Computed properties of PtAgB2F8 (P-3m1)

This crystal was modelled from PdAgB2F8 (P-3m1) by replacing Pd by Pt.

The geometry is from r2SCAN (VASP, 520 eV cutoff) under symmetry constraints. Values from PBEsol (GPAW), the machine-learned potential SevenNet-l3i5 and mBEEF (VASP) follow a separate relaxation.

Computing times, on virtual CPUs of a shared Intel Xeon server
Method | k-points | One run
r2SCAN (VASP) | 7×7×4 | not given
r2SCAN (GPAW) | 7×7×4 | 8.8 min on 8 CPUs
PBEsol (GPAW) | 7×7×4 | 2.5 min on 2 CPUs
mBEEF (VASP) | 7×7×4 | not given
SevenNet-l3i5 | n/a | under 1 s on 1 CPU
One run is the wall time to compute the 12-atom cell from scratch, at fixed geometry with those k-points, plus any analysis of its bands, orbitals and charges, which differs between methods.

A machine-learned potential finds that this structure, once disturbed, distorts and gains at least 50 meV per atom. Relaxed with r2SCAN (GPAW) in place of r2SCAN (VASP), this cell has proportions that differ by 3%, so its geometry is uncertain. mBEEF is a meta-GGA that was fitted to molecules, solids and adsorption together. The density of states is a broadened average over interpolated bands, and can be 20% or more from the value at the Fermi level itself.

Property | r2SCAN | PBEsol | SevenNet-l3i5 | mBEEF
Formation energy (eV/atom) | −2.097 | −1.878 | n/a | n/a
Volume per atom (Å³) | 14.21 | 14.25 | 14.35 | 15.12
Density of states within 0.4 eV of E_F (states/eV per atom) | 0.49 | 0.56 | n/a | 0.49

It has no band gap in r2SCAN, and the states at the Fermi level are mainly Pt d. The hybrid HSE06 in the program VASP has no result, as it failed a test of convergence.

At 0 K, SevenNet-l3i5 finds it unstable, with imaginary vibration at the zone centre (down to 122i cm⁻¹).

The crystal is trigonal (P-3m1). Its primitive cell in POSCAR format:
PtAgB2F8
1.0
5.0544 0 0
-2.5272 4.3773 0
0 0 7.7084
B F Pt Ag
2 8 1 1
Direct
0.3333 0.6667 0.196
0.6667 0.3333 0.804
0.3333 0.6667 0.0152
0.6667 0.3333 0.9848
0.1812 0.8188 0.2569
0.8188 0.1812 0.7431
0.1812 0.3624 0.2569
0.8188 0.6376 0.7431
0.6376 0.8188 0.2569
0.3624 0.1812 0.7431
0 0 0.5
0 0 0